Relaxed structures: CoO2

Sheets with different numbers of (0001) layers were taken from layered CoO2, stacked as in the bulk. Each sheet stands free in vacuum, and its atoms and in-plane lattice relaxed.

A sheet of CoO2 (P-3m1), 4 layers, spin-polarized, relaxed in r2SCAN+D3(BJ) (VASP):
12
Lattice="2.7799 0 0 -1.3899 2.4075 0 0 0 27.3996" pbc="T T F"
O 0 1.605 6.298
Co 0 0 7.233
O 1.39 0.802 8.167
O 0 1.605 10.62
Co 0 0 11.552
O 1.39 0.802 12.485
O 0 1.605 14.914
Co 0 0 15.847
O 1.39 0.802 16.78
O 0 1.605 19.233
Co 0 0 20.167
O 1.39 0.802 21.101

A sheet of CoO2 (P-3m1), 4 layers, spin-polarized, relaxed in rev-vdW-DF2 (VASP):
12
Lattice="2.8037 0 0 -1.4019 2.4281 0 0 0 27.3996" pbc="T T F"
O 0 1.619 6.434
Co 0 0 7.365
O 1.402 0.809 8.297
O 0 1.619 10.661
Co 0 0 11.59
O 1.402 0.809 12.52
O 0 1.619 14.88
Co 0 0 15.81
O 1.402 0.809 16.739
O 0 1.619 19.102
Co 0 0 20.034
O 1.402 0.809 20.965
